Crystal record: HfZr2Tl (Pmm2)

HfZr2Tl was modelled from HfZr2Al (Pmm2; itself made from HfZr by substitution) by replacing Al by Tl.

Structure relaxed by PBEsol in a DFT program. Also run on that structure: r2SCAN.

Computing times, on virtual CPUs of a shared Intel Xeon (Granite Rapids) server
Method | k-points | One run
PBEsol | 12×8×7 | 2.3 min on 1 CPU
r2SCAN | 12×8×7 | 2.2 min on 1 CPU
One run is the wall time to compute the 4-atom cell from scratch, at fixed geometry with those k-points, plus any analysis of its bands, orbitals and charges, which differs between methods.

The density of states is a broadened average over interpolated bands, and can be 20% or more from the value at the Fermi level itself. The Fermi velocity is from interpolated bands, which at times puts it 10 to 20% too low.

Method | Formation energy (eV/atom) | Volume per atom (Å³) | Density of states at E_F (states/eV per atom) | Mean Fermi velocity (10⁵ m/s)
PBEsol | −0.042 | 21.92 | 0.97 | 2.5
r2SCAN | n/a | n/a | 0.89 | 2.6

It has no band gap in PBEsol, and the states at the Fermi level are mainly Zr d and Hf d. The machine-learned potential SevenNet-0 has no result, as its cell changes shape by over a third as it relaxes.

{"space_group": "Pmm2 (No. 25)", "abc_angstrom": [3.139, 5.156, 5.418], "angles": [90, 90, 90], "sites": [["Tl", "1b", 0, 0.5, 0.6631], ["Zr", "1a", 0, 0, 0.0104], ["Zr", "1c", 0.5, 0, 0.5048], ["Hf", "1d", 0.5, 0.5, 0.155]]}